YCo2Ag (P4/mmm)

YCo2Ag was built from ScPt2Ag (P4/mmm) by replacing Pt by Co, then replacing Sc by Y.

The geometry is from PBEsol (our DFT code, 420 eV cutoff) under symmetry constraints. Single-point runs followed with the hybrid HSE06 (VASP) and r2SCAN+SOC (VASP).

Computing times, on virtual CPUs of a shared AMD EPYC server
Method | k-points | One run
PBEsol (our DFT code) | 10×10×10 | 44 s on 1 CPU
r2SCAN+SOC (VASP) | 10×10×10 | not given
r2SCAN (VASP) | 10×10×10 | not given
SCAN+rVV10 (VASP) | 10×10×10 | not given
HSE06 (VASP) | 8×8×8 | not given
RPA@PBEsol (VASP) | n/a | not given
PBEsol+DMFT (w2dynamics) | 16×14×14 | not given
One run is the wall time to compute the 4-atom cell from scratch, at fixed geometry with those k-points, plus any analysis of its bands, orbitals and charges, which differs between methods. HSE06 (VASP) takes its exact exchange from every second k-point along each axis. The RPA's time for a cell covers about twenty starts of its program, on the primitive cell and several k-meshes, which count as one run. DMFT's k-points and times are for primitive cells, which can have fewer atoms, and one run covers its bands and all the iterations of its loop.

A machine-learned potential finds that this structure, once disturbed, distorts and gains at least 39 meV per atom. HSE06 tends to make a metal's bands too wide and its moments too large, so a GGA is often nearer to measurement. The density of states is a broadened average over interpolated bands, and can be 20% or more from the value at the Fermi level itself. The spins were started parallel, and another order may lie lower. A review of the runs doubts the density of states and spin moment per atom from SCAN+rVV10 (VASP), as this method may have relaxed the cell to another structure than the given one.

Property | PBEsol | HSE06 | r2SCAN+SOC
Formation energy (eV/atom) | 0.154 | n/a | n/a
Spin moment per atom (μB) | 0.41 | 0.50 | 0.42
Volume per atom (Å³) | 15.28 | n/a | n/a
Bulk modulus (GPa) | 125 | n/a | n/a
Density of states at E_F (states/eV per atom) | 1.10 | 0.40 | 0.61

It has no band gap in PBEsol, and the states at the Fermi level are mainly Co d. It has none in HSE06 either. The hybrid HSE06 in our DFT code has no result, as it relaxes the parent to another structure. The hybrid HSE12s in our DFT code has no result, as it relaxes the parent to another structure. Dynamical mean-field theory (PBEsol+DMFT in w2dynamics; U = 7.3 eV and J = 0.88 eV on Co d) describes the paramagnet at 600 K. Such results depend on U and J. The paramagnet is a Fermi liquid. It has a mass enhancement of 2.3 and unscreened d moments of up to 0.7 μB.

At 0 K, PBEsol finds no imaginary vibration at the zone centre, though the machine-learned potential MACE-MPA-0 finds it unstable, with imaginary vibration in a supercell of 32 atoms (down to 74i cm⁻¹). In PBEsol it is unstable against its elements. The RPA's numerical error is about 5 meV per atom in a crystal with a clear gap and 15 in one without (40 in a magnetic metal), or at times three times that, so it doesn't resolve smaller differences. Its formation energies count from magnetic elements whose own energies can be 0.1 to 0.2 eV per atom off. In RPA@PBEsol (VASP), at the PBEsol geometry and so with some strain energy, this crystal's formation energy from the elements is 0.166 eV/atom.

data_YCo2Ag
_symmetry_space_group_name_H-M 'P4/mmm'
_symmetry_Int_Tables_number 123
_cell_length_a 4.04
_cell_length_b 4.04
_cell_length_c 3.745
_cell_angle_alpha 90
_cell_angle_beta 90
_cell_angle_gamma 90
loop_
_atom_site_label
_atom_site_fract_x
_atom_site_fract_y
_atom_site_fract_z
Y1 0 0 0
Ag1 0.5 0.5 0
Co1 0 0.5 0.5